Relaxed structures: Nb2Pt2S6TeSe

In Nb2Pt2S6TeSe, every Nb atom was replaced by V, Ta or W. Each began in the structure of Nb2Pt2S6TeSe, and the atoms and the lattice relaxed within its symmetry.

Nb2Pt2S6TeSe (Cm), relaxed in PBEsol:
{"group": "Cm", "cell": {"a": 11.338, "b": 7.005, "c": 8.069, "beta": 132.71}, "sites": [["Nb", "4b", 0.2678, 0.2701, 0.5613], ["Pt", "2a", 0.4818, 0, 0.9626], ["Pt", "2a", 0.4907, 0.5, 0.9715], ["S", "2a", 0.1488, 0.5, 0.6338], ["S", "2a", 0.1796, 0, 0.6489], ["S", "4b", 0.0483, 0.2466, 0.8332], ["S", "4b", 0.4827, 0.255, 0.1635], ["Se", "2a", 0.2824, 0.5, 0.3215], ["Te", "2a", 0.319, 0, 0.3456]]}

V2Pt2S6TeSe (Cm), held on the lattice of Nb2Pt2S6TeSe, spin-polarized, relaxed in PBEsol:
{"group": "Cm", "cell": {"a": 11.344, "b": 7.004, "c": 8.063, "beta": 132.68}, "sites": [["Pt", "2a", 0.0085, 0.5, 0.003], ["Pt", "2a", 0.4717, 0.5, 0.9582], ["S", "2a", 0.166, 0.5, 0.6377], ["S", "2a", 0.2253, 0, 0.6716], ["S", "4b", 0.0274, 0.253, 0.8196], ["S", "4b", 0.4841, 0.2545, 0.1736], ["Se", "2a", 0.3044, 0.5, 0.346], ["Te", "2a", 0.2889, 0, 0.3256], ["V", "4b", 0.2561, 0.2815, 0.5357]]}
